Relaxed structures: MgPt2

In MgPt2, one Mg atom in 8 was replaced by Al, Zn or Pb. All runs used one cell of 24 atoms, in which the atoms and the lattice relaxed.

MgPt2 (I41/amd), relaxed in r2SCAN:
{"group": "I4_1/amd", "origin": 2, "cell": {"a": 3.918, "c": 24.031}, "sites": [["Mg", "8e", 0, 0.25, 0.7959], ["Pt", "8e", 0, 0.25, 0.1268], ["Pt", "8e", 0, 0.25, 0.2908]]}

MgPt2 (I41/amd), relaxed in PBEsol:
{"group": "I4_1/amd", "origin": 2, "cell": {"a": 3.908, "c": 23.848}, "sites": [["Mg", "8e", 0, 0.25, 0.7956], ["Pt", "8e", 0, 0.25, 0.1265], ["Pt", "8e", 0, 0.25, 0.2911]]}

MgPt2 (I41/amd), relaxed in r2SCAN+rVV10:
{"group": "I4_1/amd", "origin": 2, "cell": {"a": 3.904, "c": 23.936}, "sites": [["Mg", "8e", 0, 0.25, 0.7957], ["Pt", "8e", 0, 0.25, 0.1267], ["Pt", "8e", 0, 0.25, 0.2908]]}

MgPt2 (I41/amd), relaxed in HSE06:
{"group": "I4_1/amd", "origin": 2, "cell": {"a": 3.913, "c": 23.998}, "sites": [["Mg", "8e", 0, 0.25, 0.796], ["Pt", "8e", 0, 0.25, 0.1269], ["Pt", "8e", 0, 0.25, 0.2908]]}

Al substituting for Mg in MgPt2 (I41/amd), 1 in 8, relaxed in r2SCAN:
24
Lattice="3.9302 3.8939 0 3.9302 -3.894 0 -1.9651 -1.947 -11.9751" pbc="T T T"
Pt 0.005 -1.948 -11.959
Pt 3.925 -1.946 -11.959
Mg 1.965 -1.947 -10.08
Mg 1.965 1.947 -10.089
Pt 0 0 -9.975
Pt 3.93 0 -9.973
Pt -0.001 -1.945 -8.001
Pt 3.931 -1.948 -8.001
Mg 1.972 -3.895 -7.88
Mg 1.959 0.001 -7.88
Pt 0 0 -6.006
Pt 3.93 0 -6.039
Pt 1.965 -1.947 -5.93
Pt 1.965 1.947 -5.93
Mg 1.953 0 -4.079
Mg 5.908 0 -4.079
Pt 3.931 -1.894 -3.951
Pt 3.93 1.894 -3.951
Pt 1.965 -1.947 -2.025
Pt 1.965 1.947 -2.024
Mg 0 0 -1.9
Al 3.93 0 -1.839
Pt 3.93 -1.932 -0.076
Pt 3.93 1.932 -0.076

Al substituting for Mg in MgPt2 (I41/amd), 1 in 8, relaxed in PBEsol:
24
Lattice="3.9174 3.8861 0 3.9174 -3.8862 0 -1.9587 -1.9431 -11.8923" pbc="T T T"
Pt 0.006 -1.944 -11.881
Pt 3.911 -1.942 -11.881
Mg 1.959 -1.943 -10.002
Mg 1.959 1.943 -10.011
Pt 0 0 -9.912
Pt 3.917 0 -9.909
Pt -0.001 -1.941 -7.94
Pt 3.918 -1.945 -7.94
Mg 1.964 -3.887 -7.832
Mg 1.954 0.001 -7.832
Pt 0 0 -5.96
Pt 3.917 0 -5.99
Pt 1.959 -1.943 -5.896
Pt 1.959 1.943 -5.896
Mg 1.943 0 -4.049
Mg 5.892 0 -4.049
Pt 3.918 -1.888 -3.928
Pt 3.917 1.888 -3.928
Pt 1.959 -1.943 -2.005
Pt 1.959 1.943 -2.004
Mg 0 0 -1.895
Al 3.917 0 -1.835
Pt 3.918 -1.93 -0.067
Pt 3.917 1.93 -0.067

Al substituting for Mg in MgPt2 (I41/amd), 1 in 8, relaxed in r2SCAN+rVV10:
24
Lattice="3.9156 3.8814 0 3.9156 -3.8814 0 -1.9578 -1.9407 -11.9282" pbc="T T T"
Pt 0.005 -1.941 -11.912
Pt 3.911 -1.94 -11.912
Mg 1.958 -1.941 -10.036
Mg 1.958 1.941 -10.045
Pt 0 0 -9.937
Pt 3.916 0 -9.934
Pt -0.001 -1.939 -7.969
Pt 3.916 -1.942 -7.969
Mg 1.964 -3.883 -7.853
Mg 1.952 0.001 -7.853
Pt 0 0 -5.981
Pt 3.916 0 -6.014
Pt 1.958 -1.941 -5.909
Pt 1.958 1.941 -5.909
Mg 1.944 0 -4.061
Mg 5.887 0 -4.061
Pt 3.916 -1.888 -3.937
Pt 3.915 1.888 -3.937
Pt 1.958 -1.941 -2.016
Pt 1.958 1.941 -2.015
Mg 0 0 -1.897
Al 3.916 0 -1.838
Pt 3.916 -1.927 -0.073
Pt 3.916 1.927 -0.073

Al substituting for Mg in MgPt2 (I41/amd), 1 in 8, relaxed in HSE06:
24
Lattice="3.9253 3.884 0 3.9255 -3.8842 0 -1.9627 -1.942 -11.9644" pbc="T T T"
Pt 0.005 -1.943 -11.946
Pt 3.921 -1.942 -11.946
Mg 1.963 -1.942 -10.072
Mg 1.963 1.942 -10.082
Pt 0 0 -9.967
Pt 3.925 0 -9.965
Pt -0.002 -1.94 -7.995
Pt 3.927 -1.944 -7.995
Mg 1.969 -3.885 -7.869
Mg 1.956 0.001 -7.869
Pt 0 0 -6.002
Pt 3.925 0 -6.036
Pt 1.963 -1.942 -5.921
Pt 1.963 1.942 -5.921
Mg 1.947 0 -4.08
Mg 5.903 0 -4.08
Pt 3.926 -1.886 -3.945
Pt 3.925 1.886 -3.945
Pt 1.963 -1.942 -2.023
Pt 1.963 1.942 -2.022
Mg 0 0 -1.899
Al 3.925 0 -1.832
Pt 3.925 -1.927 -0.081
Pt 3.925 1.927 -0.081

Zn substituting for Mg in MgPt2 (I41/amd), 1 in 8, relaxed in r2SCAN:
24
Lattice="3.9238 3.9025 0 3.9238 -3.9024 0 -1.9619 -1.9512 -11.9713" pbc="T T T"
Pt 0.006 -1.951 -11.947
Pt 3.917 -1.951 -11.947
Mg 1.962 -1.951 -10.071
Mg 1.962 1.951 -10.103
Pt 0 0 -9.964
Pt 3.924 0 -9.961
Pt 3.922 -1.954 -7.997
Pt 0.001 -1.948 -7.997
Mg 1.968 -3.908 -7.876
Mg 1.956 0.005 -7.876
Pt 0 0 -5.998
Pt 3.924 0 -6.027
Pt 1.962 -1.951 -5.931
Pt 1.962 1.951 -5.93
Mg 1.984 -0.001 -4.062
Mg 5.864 0.001 -4.062
Pt 3.924 -1.949 -3.954
Pt 3.923 1.949 -3.954
Pt 1.962 -1.951 -2.02
Pt 1.962 1.951 -2.02
Mg 0 0 -1.893
Zn 3.924 0 -1.934
Pt 3.923 -1.933 -0.065
Pt 3.924 1.933 -0.065

Zn substituting for Mg in MgPt2 (I41/amd), 1 in 8, relaxed in PBEsol:
24
Lattice="3.9134 3.8926 0 3.9134 -3.8926 0 -1.9567 -1.9463 -11.8776" pbc="T T T"
Pt 0.007 -1.947 -11.863
Pt 3.906 -1.946 -11.863
Mg 1.957 -1.946 -9.987
Mg 1.957 1.946 -10.016
Pt 0 0 -9.894
Pt 3.913 0 -9.891
Pt 0.001 -1.943 -7.929
Pt 3.912 -1.95 -7.929
Mg 1.962 -3.897 -7.82
Mg 1.951 0.004 -7.82
Pt 3.913 0 -5.973
Pt 1.957 -1.946 -5.891
Pt 0 0 -5.943
Pt 1.957 1.946 -5.89
Mg 1.978 0 -4.024
Mg 5.848 0.001 -4.024
Pt 3.914 -1.94 -3.927
Pt 3.913 1.94 -3.927
Pt 1.957 -1.946 -2
Pt 1.957 1.946 -1.999
Mg 0 0 -1.886
Zn 3.913 0 -1.92
Pt 3.913 -1.929 -0.058
Pt 3.914 1.929 -0.058

Zn substituting for Mg in MgPt2 (I41/amd), 1 in 8, relaxed in r2SCAN+rVV10:
24
Lattice="3.9098 3.8883 0 3.9098 -3.8883 0 -1.9549 -1.9442 -11.9221" pbc="T T T"
Pt 0.006 -1.944 -11.9
Pt 3.903 -1.944 -11.9
Mg 1.955 1.944 -10.057
Mg 1.955 -1.944 -10.027
Pt 0 0 -9.925
Pt 3.91 0 -9.921
Pt 0.001 -1.941 -7.963
Pt 3.909 -1.947 -7.963
Mg 1.96 -3.893 -7.847
Mg 1.949 0.005 -7.847
Pt 0 0 -5.972
Pt 3.91 0 -6
Pt 1.955 -1.944 -5.909
Pt 1.955 1.944 -5.908
Mg 1.976 -0.001 -4.042
Mg 5.844 0.001 -4.042
Pt 3.91 -1.941 -3.939
Pt 3.909 1.941 -3.939
Pt 1.955 -1.944 -2.011
Pt 1.955 1.944 -2.01
Mg 0 0 -1.889
Zn 3.91 0 -1.93
Pt 3.909 -1.926 -0.063
Pt 3.91 1.926 -0.063

Zn substituting for Mg in MgPt2 (I41/amd), 1 in 8, relaxed in HSE06:
24
Lattice="3.9188 3.8984 0 3.9188 -3.8983 0 -1.9594 -1.9492 -11.9589" pbc="T T T"
Pt 0.006 -1.949 -11.929
Pt 3.913 -1.949 -11.929
Mg 1.959 -1.949 -10.065
Mg 1.959 1.949 -10.092
Pt 0 0 -9.953
Pt 3.919 0 -9.951
Pt 3.918 -1.952 -7.989
Pt 0.001 -1.946 -7.989
Mg 1.964 -3.903 -7.865
Mg 1.954 0.004 -7.865
Pt 0 0 -5.999
Pt 3.919 0 -6.024
Pt 1.959 -1.949 -5.923
Pt 1.959 1.949 -5.922
Mg 1.978 -0.001 -4.064
Mg 5.859 0.001 -4.064
Pt 3.919 -1.947 -3.952
Pt 3.918 1.947 -3.952
Pt 1.959 -1.949 -2.018
Pt 1.959 1.949 -2.017
Mg 0 0 -1.889
Zn 3.919 0 -1.925
Pt 3.918 -1.934 -0.065
Pt 3.919 1.934 -0.065

Pb substituting for Mg in MgPt2 (I41/amd), 1 in 8, relaxed in r2SCAN:
24
Lattice="3.9453 3.9599 0 3.9453 -3.9598 0 -1.9727 -1.9799 -12.0538" pbc="T T T"
Pt 1.974 -3.99 -12.041
Pt 1.971 0.03 -12.041
Pt -0.026 -1.981 -11.945
Pt 3.971 -1.979 -11.945
Mg 1.973 -1.98 -10.116
Mg 1.973 1.98 -10.091
Pt 0 0 -10.001
Pt 3.945 0 -9.999
Pt 0 -1.978 -8.045
Pt 3.945 -1.981 -8.045
Mg 1.965 -3.956 -7.93
Mg 1.98 -0.004 -7.93
Pt 0 0 -6.106
Pt 3.945 0 -6.079
Pt 1.973 -1.98 -6.007
Pt 1.973 1.98 -6.01
Mg 1.933 0.001 -4.195
Mg 5.958 -0.001 -4.195
Pt 3.945 -2.015 -4.052
Pt 3.945 2.016 -4.052
Pt 1.973 -1.98 -2.034
Pb 3.945 0 -1.961
Pt 1.973 1.98 -2.039
Mg 0 0 -1.894

Pb substituting for Mg in MgPt2 (I41/amd), 1 in 8, relaxed in PBEsol:
24
Lattice="3.9335 3.9462 0 3.9336 -3.9463 0 -1.9667 -1.9731 -11.9684" pbc="T T T"
Pt 1.968 -3.975 -11.952
Pt 1.966 0.029 -11.952
Pt -0.024 -1.973 -11.87
Pt 3.958 -1.973 -11.87
Mg 1.967 -1.973 -10.04
Mg 1.967 1.973 -10.014
Pt 0 0 -9.937
Pt 3.934 0 -9.937
Pt 0.001 -1.973 -7.982
Pt 3.933 -1.973 -7.982
Mg 1.961 -3.942 -7.88
Mg 1.973 -0.004 -7.88
Pt 0 0 -6.055
Pt 1.967 -1.973 -5.969
Pt 3.934 0 -6.031
Pt 1.967 1.973 -5.972
Mg 1.927 0.001 -4.155
Mg 5.94 -0.001 -4.155
Pt 3.933 -1.999 -4.028
Pt 3.934 1.999 -4.028
Pt 1.967 -1.973 -2.009
Pb 3.934 0 -1.955
Pt 1.967 1.973 -2.014
Mg 0 0 -1.891

Pb substituting for Mg in MgPt2 (I41/amd), 1 in 8, relaxed in r2SCAN+rVV10:
24
Lattice="3.9309 3.9449 0 3.9308 -3.9448 0 -1.9654 -1.9724 -12.0034" pbc="T T T"
Pt 1.966 -3.974 -11.991
Pt 1.964 0.029 -11.991
Pt -0.024 -1.973 -11.898
Pt 3.955 -1.972 -11.898
Mg 1.965 -1.972 -10.071
Pt 0 0 -9.96
Pt 3.931 0 -9.959
Mg 1.965 1.972 -10.047
Pt 0.001 -1.972 -8.01
Pt 3.93 -1.973 -8.01
Mg 1.959 -3.941 -7.9
Mg 1.972 -0.003 -7.9
Pt 0 0 -6.078
Pt 3.931 0 -6.051
Pt 1.965 -1.972 -5.982
Pt 1.965 1.972 -5.985
Mg 1.925 0.001 -4.173
Mg 5.937 -0.001 -4.173
Pt 3.931 -2.005 -4.035
Pt 3.931 2.005 -4.035
Pt 1.965 -1.972 -2.023
Pb 3.931 0 -1.959
Pt 1.965 1.972 -2.028
Mg 0 0 -1.891

Pb substituting for Mg in MgPt2 (I41/amd), 1 in 8, relaxed in HSE06:
24
Lattice="3.9385 3.953 0 3.9382 -3.9527 0 -1.9693 -1.9765 -12.0287" pbc="T T T"
Pt 1.97 -3.985 -12.024
Pt 1.968 0.033 -12.024
Pt -0.02 -1.977 -11.923
Pt 3.958 -1.975 -11.923
Mg 1.969 -1.976 -10.096
Mg 1.969 1.976 -10.075
Pt 0 0 -9.982
Pt 3.938 0 -9.98
Pt -0.001 -1.975 -8.028
Pt 3.939 -1.978 -8.028
Mg 1.964 -3.95 -7.911
Mg 1.975 -0.003 -7.911
Pt 0 0 -6.09
Pt 3.938 0 -6.072
Pt 1.969 -1.976 -5.99
Pt 1.969 1.977 -5.992
Mg 1.926 0.001 -4.19
Mg 5.951 -0.001 -4.19
Pt 3.937 -1.997 -4.038
Pt 3.939 1.997 -4.038
Pt 1.969 -1.976 -2.027
Pt 1.969 1.976 -2.033
Mg 0 0 -1.889
Pb 3.938 0 -1.95
